Relaxed structures: CoAl

In CoAl, a fraction x of the Co atoms was replaced by Rh. Every composition used one cell of 6 atoms with 3 of these sites, and the atoms and the lattice relaxed.

CoAl (R-3m), relaxed in PBEsol (VASP):
{"group": "R-3m", "cell": {"a": 3.991, "c": 4.891}, "sites": [["Al", "3a", 0, 0, 0], ["Co", "3b", 0, 0, 0.5]]}

Co2RhAl3 (P-3m1), relaxed in PBEsol (VASP):
{"group": "P-3m1", "cell": {"a": 4.066, "c": 5.004}, "sites": [["Al", "1a", 0, 0, 0], ["Al", "2d", "1/3", "2/3", 0.6783], ["Co", "2d", "1/3", "2/3", 0.1657], ["Rh", "1b", 0, 0, 0.5]]}

CoRh2Al3 (P-3m1), relaxed in PBEsol (VASP):
{"group": "P-3m1", "cell": {"a": 4.137, "c": 5.088}, "sites": [["Al", "1b", 0, 0, 0.5], ["Al", "2d", "1/3", "2/3", 0.1588], ["Co", "1a", 0, 0, 0], ["Rh", "2d", "1/3", "2/3", 0.6684]]}

RhAl (R-3m), relaxed in PBEsol (VASP):
{"group": "R-3m", "cell": {"a": 4.202, "c": 5.152}, "sites": [["Al", "3a", 0, 0, 0], ["Rh", "3b", 0, 0, 0.5]]}

RhAl (R-3m), relaxed in PBE (GPAW):
{"group": "R-3m", "cell": {"a": 4.255, "c": 5.218}, "sites": [["Al", "3a", 0, 0, 0], ["Rh", "3b", 0, 0, 0.5]]}
